Relaxed structures: Fe

In pure Fe, one Fe atom in 32 was replaced by Mn, Co or Ru. All runs used one cell of 32 atoms, in which the atoms and the lattice relaxed.

Co substituting for Fe in Fe (Im-3m), 1 in 32, spin-polarized, relaxed in PBEsol:
{"group": "Fm-3m", "cell": {"a": 11.158}, "sites": [["Co", "4a", 0, 0, 0], ["Fe", "4b", 0, 0, 0.5], ["Fe", "8c", 0.25, 0.25, 0.25], ["Fe", "24d", 0, 0.25, 0.25], ["Fe", "24e", 0, 0, 0.2501], ["Fe", "32f", 0.1249, 0.1249, 0.1249], ["Fe", "32f", 0.1251, 0.1251, 0.3749]]}

Ru substituting for Fe in Fe (Im-3m), 1 in 32, spin-polarized, relaxed in PBEsol:
{"group": "Fm-3m", "cell": {"a": 11.198}, "sites": [["Fe", "4b", 0, 0, 0.5], ["Fe", "8c", 0.25, 0.25, 0.25], ["Fe", "24d", 0, 0.25, 0.25], ["Fe", "24e", 0, 0, 0.2505], ["Fe", "32f", 0.1246, 0.1246, 0.3754], ["Fe", "32f", 0.1267, 0.1267, 0.1267], ["Ru", "4a", 0, 0, 0]]}
